Crystal record: In3P2As (I-4m2)

The starting structure is that of InP (F-43m), with 1/3 of the P replaced by As in one ordered arrangement.

Structure relaxed by PBE in a DFT program. Also run on that structure: the hybrid PBEsol0. Relaxed separately: the machine-learned potential PET-OMAD-S and r2SCAN+D4.

Computing times, on virtual CPUs of a shared Intel Xeon (Granite Rapids) server
Method | k-points | One run
PBE | 6×6×6 | 64 s on 1 CPU
r2SCAN+D4 | 6×6×6 | 42 s on 1 CPU
PBEsol0 | 4×4×4 | 4.4 min on 1 CPU
PET-OMAD-S | n/a | under 1 s on 1 CPU
One run is the wall time to compute the 6-atom cell from scratch, at fixed geometry with those k-points, plus any analysis of its bands, orbitals and charges, which differs between methods.

The formation energy's elemental references include orthorhombic P. The hardness isn't simulated, but is estimated as 0.151 times the shear modulus, by Teter's empirical rule. In tests on known covalent crystals, that was typically within 20% of the measured hardness, and at times 50% off. It leaves out the hardening of real samples by alloying, dopants and other defects.

The crystal is tetragonal, I-4m2 (No. 119), with a = 4.270 Å, c = 18.078 Å. Its sites are P 4f (0, 1/2, 0.0814); As 2d (1/2, 0, 1/4); In 4e (0, 0, 0.1628), 2b (0, 0, 1/2).

Property | PBE | PBEsol0 | PET-OMAD-S | r2SCAN+D4
Band gap (eV) | 0.08 | 1.25 | n/a | 0.74
Formation energy (eV/atom) | −0.235 | n/a | −0.198 | −0.367
Volume per atom (Å³) | 27.47 | n/a | 26.32 | 26.38
Bulk modulus (GPa) | 55 | n/a | 61 | 66
Vickers hardness estimate (GPa) | 4.3 | n/a | 4.4 | 4.9
Harmonic-mean electron mass (m_e) | n/a | n/a | n/a | 0.053
Harmonic-mean hole mass (m_e) | n/a | n/a | n/a | 0.13
Shear modulus (GPa) | 29 | n/a | 29 | 32
Debye temperature from elasticity (K) | 267 | n/a | 268 | 283
Highest TO phonon at Γ (cm⁻¹) | 304 | n/a | 314 | 325

The PBE gap is so narrow that the bands may be crossed or inverted.

At 0 K, PBE finds no imaginary vibration at the zone centre.